Relaxed structures: Be2Zn3SSe4

Films of Be2Zn3SSe4 with (010) faces were cut to different thicknesses. Each has the bulk's composition, and bare surfaces. Indices refer to the conventional cell of the ordered crystal (Cm). The in-plane lattice was held at the bulk's, and all atoms relaxed.

The (010) surface of Be2Zn3SSe4 (Cm), 3.8 Å film, relaxed in HSE06:
20
Lattice="11.5359 -0.0004 0 -2.5622 9.0263 0 0 0 14.893" pbc="T T F"
Se 5.074 2.236 6.202
Se 6.211 6.128 6.232
Se 10.053 0.471 6.256
Se 0.848 7.596 6.314
S -0.104 4.221 6.837
Be 5.95 8.152 6.971
Zn 3.355 0.841 7.114
Zn 4.719 4.432 7.081
Zn 9.834 2.63 7.274
Be -0.43 6.166 7.333
Be 6.619 1.652 7.56
Zn 2.785 7.143 7.619
Zn 7.842 5.354 7.778
Zn -2.33 8.946 7.812
Be 1.464 3.639 7.922
S 4.382 8.734 8.055
Se 7.897 3.083 8.579
Se 3.004 4.985 8.637
Se 1.724 1.615 8.661
Se 9.561 6.749 8.691

The (010) surface of Be2Zn3SSe4 (Cm), 3.8 Å film, relaxed in PBEsol:
20
Lattice="11.4287 0 0 -2.538 8.9441 0 0 0 14.893" pbc="T T F"
Se 9.968 0.475 6.246
Se 5.007 2.222 6.202
Se 6.158 6.062 6.209
Se 0.846 7.534 6.305
S -0.107 4.175 6.816
Be 5.903 8.071 6.984
Zn 3.323 0.828 7.138
Zn 4.68 4.4 7.095
Zn 9.742 2.606 7.282
Be -0.431 6.112 7.335
Be 6.552 1.64 7.558
Zn 2.759 7.078 7.611
Zn 7.768 5.3 7.755
Zn -2.304 8.872 7.798
Be 1.458 3.599 7.909
S 4.338 8.647 8.076
Se 7.83 3.062 8.588
Se 2.984 4.948 8.647
Se 1.712 1.59 8.684
Se 9.452 6.694 8.691

The (010) surface of Be2Zn3SSe4 (Cm), 3.8 Å film, relaxed in r2SCAN:
20
Lattice="11.5047 0.0016 0 -2.5536 9.0022 0 0 0 14.893" pbc="T T F"
Se 5.042 2.238 6.216
Se 6.198 6.1 6.224
Se 10.033 0.482 6.257
Se 0.855 7.584 6.315
S -0.107 4.201 6.836
Be 5.942 8.125 6.971
Zn 3.346 0.833 7.128
Zn 4.709 4.429 7.089
Zn 9.809 2.626 7.279
Be -0.433 6.15 7.327
Be 6.596 1.65 7.566
Zn 2.78 7.126 7.614
Zn 7.821 5.335 7.765
Zn -2.32 8.93 7.804
Be 1.467 3.623 7.922
S 4.369 8.703 8.057
Se 7.884 3.084 8.578
Se 3.004 4.983 8.636
Se 1.723 1.598 8.669
Se 9.518 6.74 8.677

The (010) surface of Be2Zn3SSe4 (Cm), 5.7 Å film, relaxed in HSE06:
30
Lattice="11.5359 -0.0004 0 -2.5622 9.0263 0 0 0 16.7859" pbc="T T F"
Se 10.045 0.389 6.28
Se 6.287 6.156 6.286
Se 1.159 7.525 6.276
Se 5.316 2.115 6.413
S 0.036 4.179 6.588
Zn 3.368 0.793 6.815
Zn 9.843 2.702 6.83
Zn 4.745 4.403 6.794
Be -0.351 6.134 6.938
Be 5.855 8.165 6.952
Zn 11.299 0.028 8.393
Se 1.685 1.567 8.393
Be 6.341 1.735 8.393
Se 8.057 3.197 8.393
Be 1.047 3.761 8.393
Se 2.998 4.901 8.393
Zn 7.459 5.596 8.393
Se -1.87 6.741 8.393
Zn 2.449 7.283 8.393
S 4.456 8.684 8.393
Be -0.351 6.134 9.848
Be 5.855 8.165 9.833
Zn 3.368 0.793 9.971
Zn 9.843 2.702 9.956
Zn 4.745 4.403 9.992
S 0.036 4.179 10.198
Se 5.316 2.115 10.373
Se 10.045 0.389 10.506
Se 6.287 6.156 10.5
Se 1.159 7.525 10.51

The (010) surface of Be2Zn3SSe4 (Cm), 5.7 Å film, relaxed in PBEsol:
30
Lattice="11.4287 0 0 -2.538 8.9441 0 0 0 16.7859" pbc="T T F"
Se 9.961 0.387 6.283
Se 6.245 6.088 6.282
Se 1.161 7.461 6.281
Se 5.27 2.095 6.411
S 0.039 4.136 6.581
Zn 4.722 4.359 6.842
Zn 3.35 0.782 6.865
Zn 9.767 2.673 6.878
Be -0.354 6.084 6.958
Be 5.801 8.083 6.971
Zn 11.167 0.038 8.393
Se 1.656 1.55 8.393
Be 6.267 1.716 8.393
Se 7.972 3.176 8.393
Be 1.03 3.732 8.393
Se 2.968 4.872 8.393
Zn 7.364 5.55 8.393
Se -1.883 6.691 8.393
Zn 2.409 7.233 8.393
S 4.391 8.599 8.393
Be -0.354 6.084 9.828
Be 5.801 8.083 9.815
Zn 3.35 0.782 9.921
Zn 9.767 2.673 9.908
Zn 4.722 4.359 9.944
S 0.039 4.136 10.205
Se 5.27 2.095 10.375
Se 9.961 0.387 10.503
Se 6.245 6.088 10.503
Se 1.161 7.461 10.505

The (010) surface of Be2Zn3SSe4 (Cm), 5.7 Å film, relaxed in r2SCAN:
30
Lattice="11.5047 0.0016 0 -2.5536 9.0022 0 0 0 16.7859" pbc="T T F"
Se 10.025 0.398 6.285
Se 6.276 6.124 6.288
Se 1.164 7.515 6.283
Se 5.292 2.116 6.411
S 0.028 4.165 6.583
Zn 3.369 0.789 6.841
Zn 4.741 4.39 6.819
Zn 9.825 2.694 6.854
Be -0.357 6.123 6.934
Be 5.842 8.138 6.946
Zn 11.263 0.035 8.393
Se 1.68 1.553 8.393
Be 6.321 1.73 8.393
Se 8.038 3.197 8.393
Be 1.044 3.751 8.393
Se 2.994 4.9 8.393
Zn 7.433 5.581 8.393
Se -1.881 6.73 8.393
Zn 2.441 7.272 8.393
S 4.44 8.652 8.393
Be 5.842 8.138 9.839
Zn 3.369 0.789 9.945
Zn 9.825 2.694 9.932
Be -0.357 6.123 9.852
Zn 4.741 4.39 9.967
S 0.028 4.165 10.203
Se 5.292 2.116 10.375
Se 10.025 0.398 10.501
Se 6.276 6.124 10.498
Se 1.164 7.515 10.503

The (010) surface of Be2Zn3SSe4 (Cm), 7.6 Å film, relaxed in HSE06:
40
Lattice="11.5359 -0.0004 0 -2.5622 9.0263 0 0 0 18.6789" pbc="T T F"
Se 10.036 0.375 6.205
Se 1.127 7.532 6.208
Se 6.252 6.153 6.261
Se 5.363 2.118 6.399
S 0.049 4.176 6.637
Zn 3.434 0.79 6.867
Zn 9.904 2.652 6.913
Zn 4.773 4.378 6.894
Be -0.315 6.128 7.012
Be 5.896 8.156 7.017
Zn 7.531 5.535 8.235
Zn 2.521 7.301 8.207
Zn 8.846 9.006 8.185
Be 6.414 1.711 8.314
Se 1.73 1.575 8.375
Se 8.13 3.158 8.44
Be 1.092 3.743 8.371
Se 3.01 4.908 8.438
S 4.495 8.678 8.437
Se -1.832 6.698 8.451
Se 10.059 0.395 10.241
Se 5.217 2.185 10.227
S 0.009 4.165 10.242
Se 1.081 7.672 10.239
Se 6.217 6.088 10.304
Be 5.579 8.256 10.308
Zn 3.044 1.022 10.443
Be -0.635 6.225 10.365
Zn 9.57 2.788 10.472
Zn 4.36 4.493 10.494
Be 6.734 1.615 11.667
Be 1.409 3.643 11.661
Zn 7.921 5.303 11.811
Zn 2.855 7.166 11.766
Zn -2.276 8.891 11.785
S 4.536 8.689 12.042
Se -1.686 6.631 12.28
Se 1.765 1.64 12.418
Se 8.176 3.019 12.471
Se 2.987 4.889 12.474

The (010) surface of Be2Zn3SSe4 (Cm), 7.6 Å film, relaxed in PBEsol:
40
Lattice="11.4287 0 0 -2.538 8.9441 0 0 0 18.6789" pbc="T T F"
Se 9.954 0.373 6.217
Se 1.139 7.466 6.219
Se 6.206 6.087 6.266
Se 5.319 2.1 6.408
S 0.05 4.129 6.624
Zn 3.423 0.774 6.919
Zn 4.749 4.335 6.946
Zn 9.824 2.621 6.96
Be -0.31 6.074 7.03
Be 5.849 8.074 7.05
Zn 7.443 5.487 8.247
Zn 2.49 7.249 8.224
Zn 8.749 8.932 8.199
Be 6.339 1.697 8.332
Se 1.712 1.554 8.383
Be 1.071 3.709 8.371
Se 2.978 4.874 8.446
Se 8.05 3.137 8.452
Se -1.836 6.646 8.453
S 4.439 8.595 8.455
Se 9.962 0.402 10.233
Se 5.147 2.174 10.226
S -0.006 4.122 10.223
Se 1.067 7.609 10.227
Se 6.157 6.026 10.296
Be -0.644 6.169 10.347
Be 5.516 8.181 10.308
Zn 2.998 1.015 10.432
Zn 9.474 2.777 10.455
Zn 4.304 4.46 10.48
Be 6.674 1.602 11.649
Be 1.404 3.602 11.628
Zn 2.841 7.093 11.719
Zn -2.234 8.807 11.733
Zn 7.868 5.246 11.76
S 4.495 8.601 12.055
Se -1.664 6.572 12.271
Se 1.761 1.615 12.413
Se 8.123 2.994 12.46
Se 2.97 4.845 12.462

The (010) surface of Be2Zn3SSe4 (Cm), 7.6 Å film, relaxed in r2SCAN:
40
Lattice="11.5047 0.0016 0 -2.5536 9.0022 0 0 0 18.6789" pbc="T T F"
Se 10.018 0.385 6.215
Se 1.137 7.519 6.216
Se 6.242 6.122 6.265
Se 5.338 2.12 6.4
S 0.041 4.159 6.63
Zn 3.436 0.782 6.889
Zn 9.883 2.644 6.935
Zn 4.769 4.368 6.916
Be -0.319 6.115 7.004
Be 5.883 8.129 7.014
Zn 7.506 5.52 8.241
Zn 2.514 7.289 8.214
Zn 8.819 8.99 8.193
Be 6.391 1.711 8.317
Se 1.73 1.558 8.376
Se 8.113 3.158 8.444
Be 1.091 3.729 8.365
Se 3.007 4.906 8.438
Se -1.842 6.688 8.443
S 4.477 8.649 8.436
Se 10.036 0.405 10.241
Se 5.187 2.188 10.236
S 0.002 4.147 10.243
Se 1.084 7.658 10.235
Se 6.206 6.06 10.303
Be 5.566 8.231 10.314
Zn 3.031 1.018 10.438
Be -0.639 6.211 10.362
Zn 9.543 2.789 10.465
Zn 4.344 4.488 10.486
Be 6.71 1.615 11.675
Be 1.407 3.628 11.665
Zn 2.854 7.144 11.744
Zn 7.912 5.284 11.79
Zn -2.26 8.868 11.762
S 4.517 8.661 12.049
Se -1.691 6.621 12.278
Se 1.767 1.62 12.414
Se 8.166 3.019 12.463
Se 2.989 4.885 12.464
